Relaxed structures: LiVO2

A uniaxial stress strained LiVO2 along [110]. Positive strain is tensile. Indices refer to the conventional cell of the ordered crystal (I41/amd). On the cubic axes of the simpler crystal in which Li and V aren't told apart, [110] is of the type <100>. The atoms and the rest of the lattice relaxed, so that the only stress is the imposed one.

LiVO2 (I41/amd), spin-polarized, relaxed in PBE (VASP):
{"group": "I4_1/amd", "origin": 2, "cell": {"a": 5.81, "c": 8.349}, "sites": [["Li", "8d", 0, 0, 0.5], ["O", "16h", 0, 0.0093, 0.754], ["V", "8c", 0, 0, 0]]}

LiVO2 (I41/amd), -2.4% uniaxial strain along [110], spin-polarized, relaxed in PBE (VASP):
{"group": "Fddd", "origin": 2, "cell": {"a": 8.019, "b": 8.285, "c": 8.406}, "sites": [["Li", "16d", 0, 0, 0.5], ["O", "32h", 0.0013, 0.0059, 0.2448], ["V", "16c", 0, 0, 0]]}

LiVO2 (I41/amd), -1.2% uniaxial strain along [110], spin-polarized, relaxed in PBE (VASP):
{"group": "Fddd", "origin": 2, "cell": {"a": 8.117, "b": 8.248, "c": 8.377}, "sites": [["Li", "16d", 0, 0, 0.5], ["O", "32h", 0.003, 0.0052, 0.2454], ["V", "16c", 0, 0, 0]]}

LiVO2 (I41/amd), +1.2% uniaxial strain along [110], spin-polarized, relaxed in PBE (VASP):
{"group": "Fddd", "origin": 2, "cell": {"a": 8.185, "b": 8.314, "c": 8.325}, "sites": [["Li", "16c", 0, 0, 0], ["O", "32h", 0.0041, 0.0063, 0.7464], ["V", "16d", 0, 0, 0.5]]}

LiVO2 (I41/amd), +2.4% uniaxial strain along [110], spin-polarized, relaxed in PBE (VASP):
{"group": "Fddd", "origin": 2, "cell": {"a": 8.156, "b": 8.302, "c": 8.413}, "sites": [["Li", "16d", 0, 0, 0.5], ["O", "32h", 0.0035, 0.0031, 0.242], ["V", "16c", 0, 0, 0]]}

LiVO2 (I41/amd), +2.4% uniaxial strain along [110], other dimensions held, spin-polarized, relaxed in PBE (VASP):
{"group": "Fddd", "origin": 2, "cell": {"a": 8.216, "b": 8.35, "c": 8.413}, "sites": [["Li", "16d", 0, 0, 0.5], ["O", "32h", 0.0044, 0.0038, 0.2422], ["V", "16c", 0, 0, 0]]}
